TiTa2Mo (P4/mmm)

TiTa2Mo was built from TiTa2Mo (Immm; itself a constructed crystal) by relaxing it anew from a structure of space group P4/mmm.

How was it computed?
VASP relaxed the cell in r2SCAN, with PBE PAW potentials (Ti_sv, Mo_sv, Ta_pv), a 450 eV cutoff, Gaussian smearing of 0.1 eV. That geometry also served for the hybrid HSE06 (VASP). A copy was also relaxed with PBEsol (Quantum ESPRESSO).

Computing times, on virtual CPUs of a shared Intel Xeon server
Method | k-points | One run
r2SCAN (VASP) | 11×11×6 | not given
PBEsol (Quantum ESPRESSO) | 11×11×6 | 3.7 min on 2 CPUs
rMS-RPBEl (VASP) | 11×11×6 | not given
LAK (VASP) | 11×11×6 | not given
HSE06 (VASP) | 10×10×6 | not given
RPA@r2SCAN (VASP) | n/a | not given
PBEsol+DMFT (w2dynamics) | 12×12×6 | not given
One run is the wall time to compute the 4-atom cell from scratch, at fixed geometry with those k-points, plus any analysis of its bands, orbitals and charges, which differs between methods. HSE06 (VASP) takes its exact exchange from every second k-point along each axis. The RPA's time for a cell covers about twenty starts of its program, on the primitive cell and several k-meshes, which count as one run. DMFT's k-points and times are for primitive cells, which can have fewer atoms, and one run covers its bands and all the iterations of its loop.

r2SCAN: This metal's shear constants change too much with the k-mesh or smearing to give. HSE06 tends to make a metal's bands too wide and its moments too large, so a GGA is often nearer to measurement. The density of states is a broadened average over interpolated bands, and can be 20% or more from the value at the Fermi level itself.

Where are the atoms?
The crystal is tetragonal (P4/mmm). Its primitive cell in POSCAR format:
TiTa2Mo
1.0
3.2255 0 0
0 3.2255 0
0 0 6.603
Ti Mo Ta
1 1 2
Direct
0 0 0
0 0 0.5
0.5 0.5 0.2648
0.5 0.5 0.7352

What is known of its stability?
At 0 K, PBEsol in the program VASP finds no imaginary vibration at the zone centre. In r2SCAN another structure, of space group Immm, lies 12 meV/atom lower. The RPA's numerical error is about 5 meV per atom in a crystal with a clear gap and 15 in one without, or at times three times that, so it doesn't resolve smaller differences. Between two structures, the frozen 4f shell of Ta can add up to 5 meV per atom for each 1% by which their volumes differ. In RPA@r2SCAN (VASP), at the r2SCAN geometry, this crystal's formation energy from the elements is −0.030 eV/atom, and another structure, of space group Immm, lies 12 meV/atom lower.

What does the calculation predict?
Property | r2SCAN | HSE06 | PBEsol
Formation energy (eV/atom) | −0.056 | n/a | −0.056
Volume per atom (Å³) | 17.17 | n/a | 16.66
Bulk modulus (GPa) | 182 | n/a | 187
Density of states at E_F (states/eV per atom) | 1.28 | 0.92 | 1.36
Shear modulus (GPa) | n/a | n/a | 37
Debye temperature from elasticity (K) | n/a | n/a | 227

It has no band gap in r2SCAN, and the states at the Fermi level are mainly Ta d, Ti d and Mo d. It has none in HSE06 either. The force field EAM disagrees on the shear modulus, giving 67 GPa. Dynamical mean-field theory (PBEsol+DMFT in w2dynamics; U = 3.2 eV and J = 0.53 eV on Mo d; U = 3.7 eV and J = 0.57 eV on Ti d) describes the paramagnet at 600 K. Such results depend on U and J. The paramagnet is a Fermi liquid. It has a mass enhancement of 1.1 and no large unscreened d moment.